Relaxed structures: Ta2Sn3SSe9

In Ta2Sn3SSe9, every Ta atom was replaced by V, Nb or W. Each began in the structure of Ta2Sn3SSe9, and the atoms and the lattice relaxed within its symmetry.

Ta2Sn3SSe9 (P3m1), relaxed in rev-vdW-DF2 (VASP):
{"group": "P3m1", "cell": {"a": 3.693, "c": 30.666}, "sites": [["S", "1b", "1/3", "2/3", 0.4555], ["Se", "1b", "1/3", "2/3", 0.0501], ["Se", "1b", "1/3", "2/3", 0.2533], ["Se", "1b", "1/3", "2/3", 0.6492], ["Se", "1b", "1/3", "2/3", 0.8526], ["Se", "1c", "2/3", "1/3", 0.1452], ["Se", "1c", "2/3", "1/3", 0.3529], ["Se", "1c", "2/3", "1/3", 0.5471], ["Se", "1c", "2/3", "1/3", 0.7446], ["Se", "1c", "2/3", "1/3", 0.9479], ["Sn", "1a", 0, 0, 0.1993], ["Sn", "1a", 0, 0, 0.4066], ["Sn", "1a", 0, 0, 0.7986], ["Ta", "1a", 0, 0, 0.5981], ["Ta", "1a", 0, 0, 0.999]]}

V2Sn3SSe9 (P3m1), spin-polarized, unstable to distortion according to a learned potential, relaxed in rev-vdW-DF2 (VASP):
{"group": "P3m1", "cell": {"a": 3.701, "c": 29.607}, "sites": [["S", "1b", "1/3", "2/3", 0.46], ["Se", "1b", "1/3", "2/3", 0.0449], ["Se", "1b", "1/3", "2/3", 0.2518], ["Se", "1b", "1/3", "2/3", 0.6479], ["Se", "1b", "1/3", "2/3", 0.8547], ["Se", "1c", "2/3", "1/3", 0.14], ["Se", "1c", "2/3", "1/3", 0.354], ["Se", "1c", "2/3", "1/3", 0.5526], ["Se", "1c", "2/3", "1/3", 0.7428], ["Se", "1c", "2/3", "1/3", 0.9496], ["Sn", "1a", 0, 0, 0.1959], ["Sn", "1a", 0, 0, 0.4097], ["Sn", "1a", 0, 0, 0.7988], ["V", "1a", 0, 0, 0.6], ["V", "1a", 0, 0, 0.9974]]}

Nb2Sn3SSe9 (P3m1), relaxed in rev-vdW-DF2 (VASP):
{"group": "P3m1", "cell": {"a": 3.696, "c": 30.48}, "sites": [["Nb", "1a", 0, 0, 0.5984], ["Nb", "1a", 0, 0, 0.9987], ["S", "1b", "1/3", "2/3", 0.4563], ["Se", "1b", "1/3", "2/3", 0.0504], ["Se", "1b", "1/3", "2/3", 0.2529], ["Se", "1b", "1/3", "2/3", 0.6501], ["Se", "1b", "1/3", "2/3", 0.853], ["Se", "1c", "2/3", "1/3", 0.1443], ["Se", "1c", "2/3", "1/3", 0.3532], ["Se", "1c", "2/3", "1/3", 0.5468], ["Se", "1c", "2/3", "1/3", 0.7442], ["Se", "1c", "2/3", "1/3", 0.9471], ["Sn", "1a", 0, 0, 0.1986], ["Sn", "1a", 0, 0, 0.4073], ["Sn", "1a", 0, 0, 0.7986]]}

W2Sn3SSe9 (P3m1), unstable to distortion according to a learned potential, relaxed in rev-vdW-DF2 (VASP):
{"group": "P3m1", "cell": {"a": 3.662, "c": 30.479}, "sites": [["S", "1b", "1/3", "2/3", 0.4573], ["Se", "1b", "1/3", "2/3", 0.0483], ["Se", "1b", "1/3", "2/3", 0.253], ["Se", "1b", "1/3", "2/3", 0.6486], ["Se", "1b", "1/3", "2/3", 0.8532], ["Se", "1c", "2/3", "1/3", 0.1435], ["Se", "1c", "2/3", "1/3", 0.3533], ["Se", "1c", "2/3", "1/3", 0.5488], ["Se", "1c", "2/3", "1/3", 0.7438], ["Se", "1c", "2/3", "1/3", 0.9485], ["Sn", "1a", 0, 0, 0.1983], ["Sn", "1a", 0, 0, 0.4077], ["Sn", "1a", 0, 0, 0.7985], ["W", "1a", 0, 0, 0.5986], ["W", "1a", 0, 0, 0.9984]]}

V2Sn3SSe9 (P3m1), held on the lattice of Ta2Sn3SSe9, spin-polarized, relaxed in r2SCAN+rVV10 (VASP):
{"group": "P3m1", "cell": {"a": 3.686, "c": 31.038}, "sites": [["S", "1b", "1/3", "2/3", 0.4555], ["Se", "1b", "1/3", "2/3", 0.0437], ["Se", "1b", "1/3", "2/3", 0.2489], ["Se", "1b", "1/3", "2/3", 0.646], ["Se", "1b", "1/3", "2/3", 0.8516], ["Se", "1c", "2/3", "1/3", 0.144], ["Se", "1c", "2/3", "1/3", 0.3559], ["Se", "1c", "2/3", "1/3", 0.5541], ["Se", "1c", "2/3", "1/3", 0.7466], ["Se", "1c", "2/3", "1/3", 0.9519], ["Sn", "1a", 0, 0, 0.1965], ["Sn", "1a", 0, 0, 0.4082], ["Sn", "1a", 0, 0, 0.7991], ["V", "1a", 0, 0, 0.6], ["V", "1a", 0, 0, 0.9978]]}

V2Sn3SSe9 (P3m1), held on the lattice of Ta2Sn3SSe9, spin-polarized, relaxed in rev-vdW-DF2 (VASP):
{"group": "P3m1", "cell": {"a": 3.693, "c": 30.665}, "sites": [["S", "1b", "1/3", "2/3", 0.4588], ["Se", "1b", "1/3", "2/3", 0.0433], ["Se", "1b", "1/3", "2/3", 0.2495], ["Se", "1b", "1/3", "2/3", 0.6471], ["Se", "1b", "1/3", "2/3", 0.853], ["Se", "1c", "2/3", "1/3", 0.1412], ["Se", "1c", "2/3", "1/3", 0.3561], ["Se", "1c", "2/3", "1/3", 0.5542], ["Se", "1c", "2/3", "1/3", 0.7447], ["Se", "1c", "2/3", "1/3", 0.9504], ["Sn", "1a", 0, 0, 0.1953], ["Sn", "1a", 0, 0, 0.41], ["Sn", "1a", 0, 0, 0.7988], ["V", "1a", 0, 0, 0.6005], ["V", "1a", 0, 0, 0.9969]]}
